Relaxed structures: PdNiGeSi

Films of PdNiGeSi with (110) faces were cut to different thicknesses. Each has the bulk's composition, and bare surfaces. Indices refer to the conventional cell of the ordered crystal (Pmm2). On the tetragonal axes of the simpler crystal in which Si and Ge aren't told apart, (110) is of the type {110}. The in-plane lattice was held at the bulk's, and all atoms relaxed.

PdNiGeSi (Pmm2), relaxed in PBE (GPAW):
{"group": "Pmm2", "cell": {"a": 3.333, "b": 3.371, "c": 4.99}, "sites": [["Ge", "1a", 0, 0, 0.851], ["Ni", "1a", 0, 0, 0.3285], ["Pd", "1d", 0.5, 0.5, 0.6511], ["Si", "1d", 0.5, 0.5, 0.1695]]}

The (110) surface of PdNiGeSi (Pmm2), 4.7 Å film, relaxed in PBE (GPAW):
8
Lattice="4.74 0 0 0 4.9903 0 0 0 15.3569" pbc="T T F"
Pd 4.675 1.685 6.334
Ge 2.305 0.8 6.485
Si 4.675 4.154 6.549
Ni 2.305 3.342 6.69
Ni 4.675 3.342 8.667
Si 2.305 4.154 8.808
Ge 4.675 0.8 8.872
Pd 2.305 1.685 9.023

The (110) surface of PdNiGeSi (Pmm2), 7.1 Å film, relaxed in PBE (GPAW):
12
Lattice="4.74 0 0 0 4.9903 0 0 0 17.7138" pbc="T T F"
Ge 2.287 0.785 6.331
Pd 4.657 1.723 6.496
Si 4.657 4.144 6.607
Ni 2.287 3.372 6.692
Ge 4.653 0.754 8.857
Pd 2.283 1.655 8.857
Ni 4.653 3.33 8.857
Si 2.283 4.155 8.857
Ni 2.279 3.372 11.022
Si 4.649 4.144 11.106
Pd 4.649 1.723 11.217
Ge 2.279 0.785 11.383

The (110) surface of PdNiGeSi (Pmm2), 9.4 Å film, relaxed in PBE (GPAW):
16
Lattice="4.74 0 0 0 4.9903 0 0 0 20.0707" pbc="T T F"
Ge 2.26 0.786 6.31
Pd 4.63 1.724 6.468
Ni 2.26 3.355 6.649
Si 4.63 4.126 6.626
Ge 4.63 0.755 8.788
Si 2.26 4.159 8.793
Pd 2.26 1.693 8.882
Ni 4.63 3.364 8.957
Ni 2.262 3.364 11.114
Pd 4.632 1.693 11.189
Ge 2.262 0.755 11.282
Si 4.632 4.159 11.278
Ni 4.632 3.355 13.422
Si 2.262 4.126 13.444
Pd 2.262 1.724 13.602
Ge 4.632 0.786 13.761
